ScZnAlO4 (R3m)

The starting structure is that of InGaZnO4 (R3m), with Ga replaced by Al and In replaced by Sc.

How was it computed?
PBEsol: plane-wave DFT (our DFT code), gave the structure
HSE06+D3(BJ)-ATM: hybrid DFT (our DFT code), at the PBEsol geometry
MACE-MPA-0: machine-learned potential, relaxed for itself

Computing times, on virtual CPUs of a shared Intel Xeon (Granite Rapids) server
Method | k-points | One run
PBEsol (our DFT code) | 10×10×10 | 56 s on 1 CPU
revTPSS (VASP) | 10×10×10 | not given
HSE06+D3(BJ)-ATM (our DFT code) | 5×5×5 | 2.6 min on 1 CPU
MACE-MPA-0 | n/a | under 1 s on 1 CPU
One run is the wall time to compute the 7-atom cell from scratch, at fixed geometry with those k-points, plus any analysis of its bands, orbitals and charges, which differs between methods.

What does the calculation predict?
Property | PBEsol | HSE06+D3(BJ)-ATM | MACE-MPA-0
Band gap (eV) | 3.19 | 5.10 | n/a
Formation energy (eV/atom) | −2.802 | n/a | −2.882
Volume per atom (Å³) | 10.75 | n/a | 11.14
Bulk modulus (GPa) | 185 | n/a | 171
Harmonic-mean electron mass (m_e) | 0.401 | n/a | n/a
Shear modulus (GPa) | 70 | n/a | 67

In PBEsol the gap is direct; the valence edge is mainly O p and Zn d; the conduction edge is mainly Zn s and O s.

What has been measured?
A sample of this composition has been made, with a cell that fits R-3m (quoted by Murat et al., 2011).

What is known of its stability?
At 0 K, PBEsol finds no imaginary vibration at the zone centre.

Where are the atoms?
The crystal is trigonal (R3m). Its primitive cell in fractional coordinates:
a, b, c = 3.214, 3.214, 8.611 Å; α, β, γ = 100.76°, 90°, 120°
O 0.7022 0.4045 0.1067
O 0.2884 0.5768 0.8652
O 0.8818 0.7637 0.6455
O 0.1394 0.2788 0.4181
Al 0.2142 0.4283 0.6425
Sc 0.9946 0.9892 0.9839
Zn 0.7793 0.5587 0.338

Sc has 6 O at 2.11 to 2.12 Å; Al has 5 O at 1.86 to 1.89 Å; Zn has 4 O at 1.94 to 1.97 Å.